Relaxed structures: ScGa4Al3N8

One point defect at a time was put into ScGa4Al3N8: Al vacancy (site 1 of 3); Ga vacancy (site 4 of 4). The perfect cell has 32 atoms. Its lattice was held, and the atoms relaxed.

A neutral Al vacancy (site 1 of 3) in ScGa4Al3N8 (Cm), 32-atom cell, spin-polarized, relaxed in HSE06 (doubtful: the cell, or its vacuum, may be too small for this result):
31
Lattice="-5.8427 -1.5953 0.0269 0 6.381 0 -0.6446 -1.5953 -9.7388" pbc="T T T"
N -4.382 -0.712 -9.302
N -4.446 0.701 -9.33
N -1.544 0.042 -9.236
N -1.574 3.202 -8.94
Ga -1.515 -1.556 -8.073
Ga -1.544 1.601 -8.012
Al -4.778 1.52 -7.615
Al -4.658 -1.49 -7.544
N -5.533 3.241 -7.237
N -5.671 -0.023 -7.024
N -2.959 -1.553 -6.768
N -3.056 1.568 -6.788
Ga -2.821 0.016 -5.664
Ga -2.825 3.188 -5.749
Ga -5.921 3.208 -5.274
Ga -5.923 -0.01 -5.17
N -1.088 -0.001 -4.786
N -1.093 3.198 -4.841
N -4.188 3.195 -4.358
N -4.18 -0.028 -4.303
Ga -4.121 1.6 -3.274
Ga -3.995 4.752 -3.191
Al -1.389 0.015 -2.966
Al -1.438 3.155 -3.026
N -2.341 1.585 -2.405
N -2.183 4.773 -2.407
N -5.627 1.493 -2.1
N -5.544 -1.602 -2.029
Sc -0.405 4.734 -1.067
Sc -5.202 0.003 -0.833
Al -2.377 1.664 -0.573

A neutral Al vacancy (site 1 of 3) in ScGa4Al3N8 (Cm), 32-atom cell, spin-polarized, relaxed in PBEsol (doubtful: the cell, or its vacuum, may be too small for this result):
31
Lattice="-5.8451 -1.5958 0.026 0 6.3832 0 -0.6464 -1.5958 -9.7388" pbc="T T T"
N -4.515 0.724 -9.363
N -4.403 -0.708 -9.31
N -1.557 0.054 -9.237
N -1.583 3.206 -8.94
Ga -1.522 -1.544 -8.077
Ga -1.551 1.601 -8.006
Al -4.667 -1.487 -7.552
Al -4.792 1.525 -7.631
N -5.546 3.246 -7.242
N -5.683 -0.02 -7.024
N -2.964 -1.553 -6.771
N -3.067 1.568 -6.79
Ga -2.821 3.189 -5.751
Ga -2.819 0.015 -5.664
Ga -5.917 3.21 -5.276
Ga -5.923 -0.013 -5.166
N -1.088 -0.005 -4.781
N -1.09 3.201 -4.846
N -4.184 3.195 -4.356
N -4.177 -0.038 -4.303
Ga -4.113 1.592 -3.276
Ga -3.981 4.75 -3.179
Al -1.435 3.155 -3.024
Al -1.38 0.008 -2.95
N -2.337 1.583 -2.413
N -2.172 4.768 -2.382
N -5.62 1.472 -2.107
N -5.531 -1.615 -2.021
Sc -0.351 4.716 -1.06
Sc -5.203 -0.004 -0.827
Al -2.398 1.7 -0.576

A neutral Al vacancy (site 1 of 3) in ScGa4Al3N8 (Cm), 32-atom cell, spin-polarized, relaxed in r2SCAN (doubtful: the cell, or its vacuum, may be too small for this result):
31
Lattice="-5.8472 -1.5958 0.0246 0 6.3834 0 -0.6489 -1.5958 -9.7378" pbc="T T T"
N -4.392 -0.712 -9.304
N -4.485 0.726 -9.35
N -1.559 0.052 -9.237
N -1.6 3.207 -8.935
Ga -1.523 -1.548 -8.075
Ga -1.551 1.604 -8.007
Al -4.785 1.526 -7.62
Al -4.666 -1.486 -7.548
N -5.544 3.246 -7.244
N -5.681 -0.018 -7.026
N -2.967 -1.551 -6.769
N -3.065 1.568 -6.787
Ga -2.822 0.015 -5.662
Ga -2.825 3.19 -5.75
Ga -5.925 3.209 -5.278
Ga -5.928 -0.011 -5.171
N -1.09 -0.003 -4.782
N -1.095 3.2 -4.841
N -4.191 3.193 -4.361
N -4.183 -0.033 -4.305
Ga -4.117 1.595 -3.277
Ga -3.992 4.749 -3.188
Al -1.387 0.009 -2.958
Al -1.436 3.154 -3.023
N -2.338 1.583 -2.407
N -2.18 4.769 -2.403
N -5.625 1.48 -2.11
N -5.543 -1.615 -2.033
Sc -0.375 4.721 -1.055
Sc -5.202 -0.007 -0.833
Al -2.393 1.681 -0.573

A neutral Al vacancy (site 1 of 3) in ScGa4Al3N8 (Cm), 32-atom cell, spin-polarized, relaxed in r2SCAN+D3(BJ) (doubtful: the cell, or its vacuum, may be too small for this result):
31
Lattice="-5.8298 -1.5907 0.0246 0 6.3629 0 -0.6468 -1.5907 -9.7081" pbc="T T T"
N -4.376 -0.701 -9.276
N -4.482 0.736 -9.332
N -1.552 0.057 -9.211
N -1.62 3.2 -8.909
Ga -1.522 -1.538 -8.053
Ga -1.549 1.601 -7.982
Al -4.77 1.525 -7.6
Al -4.653 -1.478 -7.527
N -5.529 3.238 -7.228
N -5.665 -0.014 -7.006
N -3.058 1.562 -6.766
N -2.959 -1.544 -6.748
Ga -2.816 3.181 -5.734
Ga -2.812 0.016 -5.643
Ga -5.906 3.199 -5.263
Ga -5.909 -0.012 -5.153
N -1.086 -0.004 -4.765
N -1.091 3.191 -4.827
N -4.17 -0.038 -4.29
N -4.178 3.181 -4.348
Ga -4.103 1.588 -3.267
Ga -3.977 4.73 -3.175
Al -1.431 3.141 -3.012
Al -1.381 0.004 -2.943
N -2.33 1.575 -2.401
N -2.174 4.75 -2.386
N -5.606 1.465 -2.104
N -5.524 -1.617 -2.023
Sc -0.361 4.697 -1.044
Sc -5.176 -0.015 -0.829
Al -2.384 1.684 -0.574

A neutral Ga vacancy (site 4 of 4) in ScGa4Al3N8 (Cm), 32-atom cell, spin-polarized, relaxed in HSE06:
31
Lattice="-5.8427 -1.5953 0.0269 0 6.381 0 -0.6446 -1.5953 -9.7388" pbc="T T T"
N -4.277 -1.593 -9.577
N -4.277 1.593 -9.575
N -1.731 0 -9.16
N -1.733 3.191 -9.147
Ga -1.549 -1.574 -8.061
Ga -1.543 1.576 -8.068
Al -4.673 -1.591 -7.7
Al -4.678 1.594 -7.706
N -5.604 0.001 -7.207
N -5.619 3.192 -7.202
N -3.004 1.732 -6.853
N -3.007 -1.725 -6.844
Ga -2.8 3.193 -5.636
Ga -5.938 0.012 -5.288
Ga -5.946 3.18 -5.267
N -0.964 0.003 -4.667
N -1.092 3.19 -4.735
N -4.281 0 -4.259
N -4.202 3.183 -4.343
Ga -4.047 1.612 -3.255
Ga -4.059 4.763 -3.26
Al -1.459 -0.002 -2.857
Al -1.413 3.19 -2.867
N -2.332 1.602 -2.26
N -2.339 4.776 -2.26
N -5.578 -1.603 -2.062
N -5.56 1.601 -2.056
Sc -5.462 -0.002 -0.838
Sc -5.468 3.191 -0.823
Al -2.719 1.597 -0.353
Al -2.719 4.784 -0.345

A neutral Ga vacancy (site 4 of 4) in ScGa4Al3N8 (Cm), 32-atom cell, spin-polarized, relaxed in PBEsol:
31
Lattice="-5.8451 -1.5958 0.026 0 6.3832 0 -0.6464 -1.5958 -9.7388" pbc="T T T"
N -4.293 -1.593 -9.583
N -4.295 1.593 -9.58
N -1.739 0 -9.161
N -1.748 3.191 -9.139
Ga -1.55 -1.572 -8.054
Ga -1.541 1.571 -8.056
Al -4.676 -1.595 -7.7
Al -4.678 1.596 -7.701
N -5.605 0.001 -7.202
N -5.627 3.192 -7.201
N -3.003 1.73 -6.855
N -3.008 -1.731 -6.849
Ga -2.792 3.188 -5.649
Ga -5.925 0.007 -5.276
Ga -5.949 3.188 -5.266
N -0.954 0.005 -4.668
N -1.086 3.192 -4.737
N -4.263 0.001 -4.263
N -4.195 3.185 -4.346
Ga -4.047 1.608 -3.259
Ga -4.057 4.77 -3.266
Al -1.465 -0.001 -2.867
Al -1.416 3.193 -2.87
N -2.332 1.605 -2.26
N -2.339 4.778 -2.257
N -5.578 -1.606 -2.062
N -5.56 1.607 -2.053
Sc -5.472 0 -0.839
Sc -5.48 3.193 -0.819
Al -2.732 1.599 -0.358
Al -2.737 4.785 -0.349

A neutral Ga vacancy (site 4 of 4) in ScGa4Al3N8 (Cm), 32-atom cell, spin-polarized, relaxed in r2SCAN:
31
Lattice="-5.8472 -1.5958 0.0246 0 6.3834 0 -0.6489 -1.5958 -9.7378" pbc="T T T"
N -4.283 -1.593 -9.577
N -4.284 1.594 -9.575
N -1.742 0 -9.156
N -1.746 3.191 -9.141
Ga -1.551 -1.574 -8.056
Ga -1.544 1.574 -8.06
Al -4.677 -1.592 -7.699
Al -4.68 1.594 -7.703
N -5.606 0.001 -7.207
N -5.624 3.192 -7.204
N -3.007 1.732 -6.852
N -3.011 -1.73 -6.846
Ga -2.8 3.191 -5.64
Ga -5.94 0.01 -5.286
Ga -5.954 3.184 -5.27
N -0.964 0.004 -4.669
N -1.094 3.192 -4.735
N -4.283 0 -4.262
N -4.206 3.185 -4.346
Ga -4.052 1.611 -3.259
Ga -4.062 4.767 -3.264
Al -1.464 -0.001 -2.862
Al -1.418 3.192 -2.868
N -2.335 1.603 -2.261
N -2.342 4.779 -2.26
N -5.586 -1.604 -2.07
N -5.568 1.604 -2.062
Sc -5.468 -0.001 -0.839
Sc -5.474 3.193 -0.823
Al -2.725 1.598 -0.355
Al -2.726 4.786 -0.347

A neutral Ga vacancy (site 4 of 4) in ScGa4Al3N8 (Cm), 32-atom cell, spin-polarized, relaxed in r2SCAN+D3(BJ):
31
Lattice="-5.8298 -1.5907 0.0246 0 6.3629 0 -0.6468 -1.5907 -9.7081" pbc="T T T"
N -4.271 -1.588 -9.547
N -4.274 1.589 -9.545
N -1.738 0 -9.129
N -1.743 3.181 -9.107
Ga -1.545 -1.566 -8.028
Ga -1.54 1.567 -8.033
Al -4.662 -1.585 -7.674
Al -4.666 1.588 -7.678
N -5.59 0.001 -7.185
N -5.605 3.183 -7.182
N -3 -1.716 -6.818
N -2.998 1.718 -6.825
Ga -2.791 3.18 -5.623
Ga -5.92 0.009 -5.27
Ga -5.937 3.175 -5.254
N -0.97 0.005 -4.66
N -1.089 3.181 -4.72
N -4.259 0 -4.259
N -4.194 3.175 -4.333
Ga -4.038 1.604 -3.252
Ga -4.047 4.753 -3.256
Al -1.463 -0.001 -2.856
Al -1.413 3.182 -2.859
N -2.328 1.599 -2.253
N -2.333 4.763 -2.251
N -5.57 -1.598 -2.069
N -5.549 1.598 -2.057
Sc -5.452 -0.002 -0.837
Sc -5.462 3.184 -0.82
Al -2.719 1.593 -0.355
Al -2.72 4.77 -0.345
